Relaxed structures: InGa3

In InGa3, one In atom in 8 was replaced by Mg or Cd. All runs used one cell of 32 atoms, in which the atoms and the lattice relaxed.

InGa3 (P4mm), relaxed in PBEsol (our DFT code):
{"group": "P4mm", "cell": {"a": 4.141, "c": 4.624}, "sites": [["Ga", "1b", 0.5, 0.5, 0.0542], ["Ga", "2c", 0, 0.5, 0.5533], ["In", "1a", 0, 0, 0.0533]]}

InGa3 (P4mm), relaxed in HISS (our DFT code):
{"group": "P4mm", "cell": {"a": 4.17, "c": 4.679}, "sites": [["Ga", "1b", 0.5, 0.5, 0.054], ["Ga", "2c", 0, 0.5, 0.5534], ["In", "1a", 0, 0, 0.0533]]}

InGa3 (P4mm), relaxed in HSE06 (our DFT code):
{"group": "P4mm", "cell": {"a": 4.196, "c": 4.695}, "sites": [["Ga", "1b", 0.5, 0.5, 0.054], ["Ga", "2c", 0, 0.5, 0.5534], ["In", "1a", 0, 0, 0.0533]]}

Mg substituting for In in InGa3 (P4mm), 1 in 8, relaxed in PBEsol (our DFT code):
{"group": "I4mm", "cell": {"a": 11.65, "c": 9.257}, "sites": [["Ga", "8c", 0.1221, 0.1221, 0.7848], ["Ga", "8c", 0.1241, 0.1241, 0.2611], ["Ga", "8d", 0, 0.2479, 0.5634], ["Ga", "8d", 0, 0.2482, 0.0367], ["Ga", "16e", 0.1231, 0.371, 0.2717], ["In", "2a", 0, 0, 0.5049], ["In", "4b", 0, 0.5, 0.0121], ["In", "8c", 0.2453, 0.2453, 0.5117], ["Mg", "2a", 0, 0, 0.0225]]}

Mg substituting for In in InGa3 (P4mm), 1 in 8, relaxed in HSE06 (our DFT code):
{"group": "I4mm", "cell": {"a": 11.79, "c": 9.399}, "sites": [["Ga", "8c", 0.1217, 0.1217, 0.2129], ["Ga", "8c", 0.1244, 0.1244, 0.7402], ["Ga", "8d", 0, 0.2469, 0.4321], ["Ga", "8d", 0, 0.248, 0.9627], ["Ga", "16e", 0.1228, 0.3709, 0.7297], ["In", "2a", 0, 0, 0.4977], ["In", "4b", 0, 0.5, 0.4903], ["In", "8c", 0.2441, 0.2441, 0.4901], ["Mg", "2a", 0, 0, 0.9761]]}

Cd substituting for In in InGa3 (P4mm), 1 in 8, relaxed in PBEsol (our DFT code):
{"group": "I4mm", "cell": {"a": 11.607, "c": 9.361}, "sites": [["Cd", "2a", 0, 0, 0.0165], ["Ga", "8c", 0.1238, 0.1238, 0.7793], ["Ga", "8c", 0.1241, 0.1241, 0.2672], ["Ga", "8d", 0, 0.2474, 0.0395], ["Ga", "8d", 0, 0.2489, 0.5561], ["Ga", "16e", 0.1236, 0.3727, 0.2726], ["In", "2a", 0, 0, 0.5097], ["In", "4b", 0, 0.5, 0.014], ["In", "8c", 0.2475, 0.2475, 0.5133]]}

Cd substituting for In in InGa3 (P4mm), 1 in 8, relaxed in r2SCAN (GPAW) (doubtful: it relaxed to a cell whose proportions differ from the given one's by over 8%):
{"group": "I4mm", "cell": {"a": 11.29, "c": 10.179}, "sites": [["Cd", "2a", 0, 0, 0.9709], ["Ga", "8c", 0.1249, 0.1249, 0.1816], ["Ga", "8c", 0.1275, 0.1275, 0.7562], ["Ga", "8d", 0, 0.2247, 0.3861], ["Ga", "8d", 0, 0.2549, 0.9556], ["Ga", "16e", 0.1214, 0.3701, 0.7429], ["In", "2a", 0, 0, 0.539], ["In", "4b", 0, 0.5, 0.0185], ["In", "8c", 0.2309, 0.2309, 0.5089]]}

Cd substituting for In in InGa3 (P4mm), 1 in 8, relaxed in HISS (our DFT code):
{"group": "I4mm", "cell": {"a": 11.684, "c": 9.48}, "sites": [["Cd", "2a", 0, 0, 0.0138], ["Ga", "8c", 0.1239, 0.1239, 0.7796], ["Ga", "8c", 0.1242, 0.1242, 0.2652], ["Ga", "8d", 0, 0.2483, 0.563], ["Ga", "8d", 0, 0.2489, 0.0469], ["Ga", "16e", 0.1238, 0.3726, 0.2708], ["In", "2a", 0, 0, 0.5053], ["In", "4b", 0, 0.5, 0.0088], ["In", "8c", 0.2469, 0.2469, 0.5086]]}

Cd substituting for In in InGa3 (P4mm), 1 in 8, relaxed in HSE06 (our DFT code):
{"group": "I4mm", "cell": {"a": 11.754, "c": 9.512}, "sites": [["Cd", "2a", 0, 0, 0.985], ["Ga", "8c", 0.1239, 0.1239, 0.2212], ["Ga", "8c", 0.1242, 0.1242, 0.7335], ["Ga", "8d", 0, 0.2482, 0.9568], ["Ga", "8d", 0, 0.2488, 0.4416], ["Ga", "16e", 0.1239, 0.3729, 0.728], ["In", "2a", 0, 0, 0.4918], ["In", "4b", 0, 0.5, 0.4881], ["In", "8c", 0.2475, 0.2475, 0.4886]]}
